Relaxed structures: ScMnGe

The crystal structure of ScMnGe was changed from P-62m to P4/nmm, I4/mmm or Pnma. The composition was held, and the atoms and the lattice relaxed within each structure's symmetry.

ScMnGe (P-62m), spin-polarized, relaxed in r2SCAN (our DFT code):
{"group": "P-62m", "cell": {"a": 6.844, "c": 3.881}, "sites": [["Ge", "1a", 0, 0, 0], ["Ge", "2d", "1/3", "2/3", 0.5], ["Mn", "3g", 0, 0.2499, 0.5], ["Sc", "3f", 0, 0.5905, 0]]}

ScMnGe (P-62m), spin-polarized, relaxed in AM05 (VASP):
{"group": "P-62m", "cell": {"a": 6.529, "c": 3.848}, "sites": [["Ge", "1a", 0, 0, 0], ["Ge", "2d", "1/3", "2/3", 0.5], ["Mn", "3g", 0, 0.2289, 0.5], ["Sc", "3f", 0, 0.5835, 0]]}

ScMnGe (P-62m), spin-polarized, relaxed in optPBE-vdW (VASP):
{"group": "P-62m", "cell": {"a": 6.607, "c": 3.922}, "sites": [["Ge", "1a", 0, 0, 0], ["Ge", "2d", "1/3", "2/3", 0.5], ["Mn", "3g", 0, 0.2289, 0.5], ["Sc", "3f", 0, 0.5832, 0]]}

ScMnGe (P-62m), spin-polarized, relaxed in HSE06 (our DFT code):
{"group": "P-62m", "cell": {"a": 6.945, "c": 3.914}, "sites": [["Ge", "1a", 0, 0, 0], ["Ge", "2d", "1/3", "2/3", 0.5], ["Mn", "3g", 0, 0.2542, 0.5], ["Sc", "3f", 0, 0.5953, 0]]}

ScMnGe (P-62m), spin-polarized, relaxed in HISS (our DFT code):
{"group": "P-62m", "cell": {"a": 6.951, "c": 3.929}, "sites": [["Ge", "1a", 0, 0, 0], ["Ge", "2d", "1/3", "2/3", 0.5], ["Mn", "3g", 0, 0.2543, 0.5], ["Sc", "3f", 0, 0.5963, 0]]}

ScMnGe (P4/nmm), spin-polarized, relaxed in optPBE-vdW (VASP):
{"group": "P4/nmm", "origin": 2, "cell": {"a": 3.845, "c": 6.8}, "sites": [["Ge", "2c", 0.25, 0.25, 0.2406], ["Mn", "2a", 0.25, 0.75, 0], ["Sc", "2c", 0.25, 0.25, 0.6699]]}

ScMnGe (P4/nmm), spin-polarized, relaxed in HSE06 (our DFT code):
{"group": "P4/nmm", "origin": 2, "cell": {"a": 3.939, "c": 7.092}, "sites": [["Ge", "2c", 0.25, 0.25, 0.2618], ["Mn", "2a", 0.25, 0.75, 0], ["Sc", "2c", 0.25, 0.25, 0.658]]}

ScMnGe (P4/nmm), spin-polarized, relaxed in HISS (our DFT code):
{"group": "P4/nmm", "origin": 2, "cell": {"a": 3.941, "c": 7.118}, "sites": [["Ge", "2c", 0.25, 0.25, 0.2635], ["Mn", "2a", 0.25, 0.75, 0], ["Sc", "2c", 0.25, 0.25, 0.6572]]}

ScMnGe (I4/mmm), spin-polarized, relaxed in optPBE-vdW (VASP):
{"group": "I4/mmm", "cell": {"a": 3.844, "c": 13.542}, "sites": [["Ge", "4e", 0, 0, 0.3778], ["Mn", "4c", 0, 0.5, 0], ["Sc", "4e", 0, 0, 0.1628]]}

ScMnGe (I4/mmm), spin-polarized, relaxed in HSE06 (our DFT code):
{"group": "I4/mmm", "cell": {"a": 3.953, "c": 14.332}, "sites": [["Ge", "4e", 0, 0, 0.3673], ["Mn", "4c", 0, 0.5, 0], ["Sc", "4e", 0, 0, 0.1721]]}

ScMnGe (I4/mmm), spin-polarized, relaxed in HISS (our DFT code):
{"group": "I4/mmm", "cell": {"a": 3.962, "c": 14.359}, "sites": [["Ge", "4e", 0, 0, 0.3658], ["Mn", "4c", 0, 0.5, 0], ["Sc", "4e", 0, 0, 0.1721]]}

ScMnGe (Pnma), spin-polarized, not the ground state, relaxed in AM05 (VASP):
{"group": "Pnma", "cell": {"a": 6.611, "b": 3.784, "c": 7.602}, "sites": [["Ge", "4c", 0.2328, 0.75, 0.6259], ["Mn", "4c", 0.1337, 0.25, 0.4424], ["Sc", "4c", 0.0311, 0.25, 0.8208]]}

ScMnGe (Pnma), spin-polarized, not the ground state, relaxed in optPBE-vdW (VASP):
{"group": "Pnma", "cell": {"a": 6.696, "b": 3.87, "c": 7.697}, "sites": [["Ge", "4c", 0.2354, 0.75, 0.6252], ["Mn", "4c", 0.1336, 0.25, 0.4425], ["Sc", "4c", 0.0325, 0.25, 0.8206]]}

ScMnGe (Pnma), spin-polarized, not the ground state, relaxed in HISS (our DFT code):
{"group": "Pnma", "cell": {"a": 6.821, "b": 3.981, "c": 8.093}, "sites": [["Ge", "4c", 0.2478, 0.25, 0.134], ["Mn", "4c", 0.1322, 0.25, 0.4442], ["Sc", "4c", 0.0412, 0.25, 0.8282]]}
